Monoclinic CsRb3Te4 from first principles

This crystal was built from CsTe (Pbam) by replacing 75% of the Cs by Rb in an ordered pattern.

How was it computed?
r2SCAN: meta-GGA DFT (our DFT code), gave the structure
HSE06: hybrid DFT (VASP), at the r2SCAN geometry
PBEsol: plane-wave DFT (our DFT code), relaxed for itself

Computing times, on virtual CPUs of a shared AMD EPYC server
Method | k-points | One run
r2SCAN (our DFT code) | 5×3×6 | 2.7 min on 1 CPU
PBEsol (our DFT code) | 5×3×6 | 2.1 min on 1 CPU
LAK (VASP) | 5×3×6 | not given
HSE06 (VASP) | 3×2×3 | not given
DD-r2SCANH (VASP) | 3×2×3 | not given
One run is the wall time to compute the 8-atom cell from scratch, at fixed geometry with those k-points, plus any analysis of its bands, orbitals and charges, which differs between methods. One run of DD-r2SCANH (VASP) leaves out the run for its permittivity.

Spin-orbit coupling is left out of the properties listed below, though the crystal holds Te.

Where are the atoms?
The crystal is monoclinic, Pm (No. 6), with a = 6.000 Å, b = 4.936 Å, c = 11.308 Å, β = 90.7°. Its sites are Te 1b (0.132, 1/2, 0.4061), 1b (0.853, 1/2, 0.6053), 1b (0.649, 1/2, 0.0953), 1b (0.369, 1/2, 0.8927); Cs 1a (0.171, 0, 0.1354); Rb 1a (0.830, 0, 0.8628), 1a (0.674, 0, 0.3673), 1a (0.322, 0, 0.6351).

What is known of its stability?
At 0 K, r2SCAN finds no imaginary vibration at the zone centre, though PBEsol finds a vibration that is very soft or unstable. Its r2SCAN energy of mixing from CsTe and RbTe in the Pbam structure is +5 meV/atom.

What does the calculation predict?
Property | r2SCAN | HSE06 | PBEsol
Band gap (eV) | 1.21 | 1.68 | 0.91
Formation energy (eV/atom) | −1.038 | n/a | −0.825
Volume per atom (Å³) | 41.86 | n/a | 39.19
Mean static permittivity | 8.7 | n/a | n/a
Bulk modulus (GPa) | n/a | n/a | 15
Harmonic-mean electron mass (m_e) | 0.959 | n/a | 0.768

In r2SCAN the gap is indirect; the valence edge is mainly Te p; the conduction edge is mainly Te p. The hybrid DD-r2SCANH in the program VASP disagrees on the band gap, giving 2.22 eV.